Crystal record: NbV4Pd4P4 (I4/m)

The starting structure is that of Nb5Pd4As4 (I4/m), with the Nb on one of its sites replaced by V, and As replaced by P.

VASP relaxed the atoms and the lattice in PBE, with PBE PAW potentials (P, V_pv, Nb_pv, Pd), a 520 eV cutoff, Gaussian smearing of 0.1 eV and 8×8×8 k-points along the computed cell's own vectors. The spins are collinear and spin–orbit coupling is left out, so no moment has an orbital part. An atom's moment is the part within a sphere round it, so the atoms' moments needn't add up to the cell's.

Computing times, on virtual CPUs of a shared server
Method | k-points | Work | Runs | Total CPU time
PBE (VASP) | 8×8×8 | 1 cell of 13 atoms, relaxed | 7 | 12 h
A total includes any relaxation, mostly from another method's geometry, and further runs for band edges, spin states, other properties or references, whose cells and meshes can differ.

The PBE formation energy is against the pure elements, each relaxed by the same method, and has no fitted corrections. In a test on known compounds, such values lay typically 0.05 eV per atom from measured enthalpies, and over 0.18 in one case of ten. It doesn't show whether the crystal is stable against other compounds.

The crystal is tetragonal (I4/m). Its 13-atom cell in extended XYZ format, in Å:
13
Lattice="0 0 -3.4558 5.1693 -5.1693 -1.7279 -5.1693 -5.1693 1.7279" pbc="T T T"
P 0.626 -7.888 -3.456
P -0.626 -2.451 0
P 2.719 -4.543 -1.728
P -2.719 -5.795 -1.728
V 1.185 -1.865 -1.728
V -1.185 -8.473 -1.728
V 3.304 -6.354 -3.456
V -3.304 -3.984 0
Nb 0 0 0
Pd -1.087 -3.953 -1.728
Pd -1.216 -6.257 0
Pd 1.087 -6.385 -1.728
Pd 1.216 -4.082 -3.456

Spin moments in μB, in the same order of atoms:
PBE: 0.00 0.00 0.00 0.00 0.00 0.00 0.00 0.00 0.00 0.00 0.00 0.00 0.00

Net spin moment of the 13-atom cell: PBE gives 0.00 μB
Formation energy: PBE gives −0.601 eV/atom
Volume: PBE gives 14.21 Å³ per atom

In PBE the state given has no atom with a moment of 0.1 μB or more, and no gap or one of under 0.1 eV. Its spins started with sizes of 2.5 μB on V. The crystal was first relaxed from a start with parallel spins, and two other patterns of signs were then tried at that geometry. Both ended with much the same moments as the first. An order that wasn't tried may lie lower. The relaxation kept the symmetry of the atoms and their starting spins. Any distortions of under 0.02 Å were then averaged out.